Relaxed structures: AgCuS2

Biaxial strain was applied to AgCuS2 in the (001) plane. Positive strain is tensile. Indices refer to the conventional cell of the ordered crystal (P21/c). The atoms and the rest of the lattice relaxed, so that the only stress is the imposed one.

AgCuS2 (P21/c), -0.75% biaxial strain in the (001) plane, relaxed in PBE (VASP):
{"group": "P2_1/c", "cell": {"a": 5.556, "b": 4.698, "c": 6.131, "beta": 101.73}, "sites": [["Ag", "2a", 0, 0, 0], ["Cu", "2d", 0.5, 0, 0.5], ["S", "4e", 0.2786, 0.6879, 0.2552]]}

AgCuS2 (P21/c), +0.75% biaxial strain in the (001) plane, relaxed in PBE (VASP):
{"group": "P2_1/c", "cell": {"a": 5.64, "b": 4.769, "c": 6.048, "beta": 102.5}, "sites": [["Ag", "2a", 0, 0, 0], ["Cu", "2d", 0.5, 0, 0.5], ["S", "4e", 0.2793, 0.687, 0.2552]]}

AgCuS2 (P21/c), +1.5% biaxial strain in the (001) plane, relaxed in PBE (VASP):
{"group": "P2_1/c", "cell": {"a": 5.682, "b": 4.805, "c": 6.007, "beta": 102.9}, "sites": [["Ag", "2a", 0, 0, 0], ["Cu", "2d", 0.5, 0, 0.5], ["S", "4e", 0.2797, 0.6866, 0.2551]]}

AgCuS2 (P21/c), +1.5% biaxial strain in the (001) plane, other dimensions held, relaxed in PBE (VASP):
{"group": "P2_1/c", "cell": {"a": 5.682, "b": 4.805, "c": 6.094, "beta": 102.29}, "sites": [["Ag", "2a", 0, 0, 0], ["Cu", "2d", 0.5, 0, 0.5], ["S", "4e", 0.2794, 0.6916, 0.2548]]}
